Crystal record: Pt2Pd8Sn (C2/m)

The starting structure is a calculated one from the Alexandria database (agm005857653).

How was it computed?
Our DFT code relaxed the cell in r2SCAN, with our DFT code's soft PAW datasets, plane waves to 500 eV, Gaussian smearing of 0.1 eV. That geometry also served for the hybrid HSE06 (our DFT code). A copy was also relaxed with PBEsol (our DFT code) and the machine-learned potential MACE-MPA-0.

Computing times, on virtual CPUs of a shared AMD EPYC server
Method | k-points | One run
r2SCAN (our DFT code) | 8×5×8 | 2.8 min on 1 CPU
r2SCAN (VASP) | 8×5×8 | not given
PBEsol (our DFT code) | 8×5×8 | 95 s on 1 CPU
r2SCAN+rVV10 (our DFT code) | 8×5×8 | 52 s on 2 CPUs
r2SCAN-L (VASP) | 8×5×8 | not given
HSE06 (our DFT code) | 8×5×8 | 2.8 min on 12 CPUs
MACE-MPA-0 | n/a | under 1 s on 1 CPU
One run is the wall time to compute the 11-atom cell from scratch, at fixed geometry with those k-points, plus any analysis of its bands, orbitals and charges, which differs between methods.

HSE06 tends to make a metal's bands too wide and its moments too large, so a GGA is often nearer to measurement. The density of states is a broadened average over interpolated bands, and can be 20% or more from the value at the Fermi level itself.

Where are the atoms?
The crystal is monoclinic (C2/m). Its primitive cell in extended XYZ format, in Å:
11
Lattice="0 3.9608 0 -1.5585 0 5.9781 7.1156 1.9804 0.0032" pbc="T T T"
Pd 0.591 3.961 2.705
Pd 4.966 1.98 3.276
Pd 1.186 3.961 5.429
Pd 4.371 1.98 0.553
Pd 3.897 3.961 4.901
Pd 1.66 1.98 1.081
Pd 6.033 3.961 1.637
Pd -0.476 1.98 4.345
Sn 0 0 0
Pt 3.326 3.961 2.198
Pt 2.231 1.98 3.783

What does the calculation predict?
Property | r2SCAN | HSE06 | PBEsol | MACE-MPA-0
Formation energy (eV/atom) | −0.215 | n/a | −0.219 | −0.207
Volume per atom (Å³) | 15.32 | n/a | 14.99 | 15.77
Bulk modulus (GPa) | n/a | n/a | 211 | 168
Density of states within 0.4 eV of E_F (states/eV per atom) | 1.11 | 0.80 | 1.17 | n/a
Shear modulus (GPa) | n/a | n/a | 59 | 49
Debye temperature from elasticity (K) | n/a | n/a | 282 | 261

It has no band gap in r2SCAN, and the states at the Fermi level are mainly Pd d and Pt d. It has none in HSE06 either.

What is known of its stability?
At 0 K, PBEsol finds no imaginary vibration at the zone centre.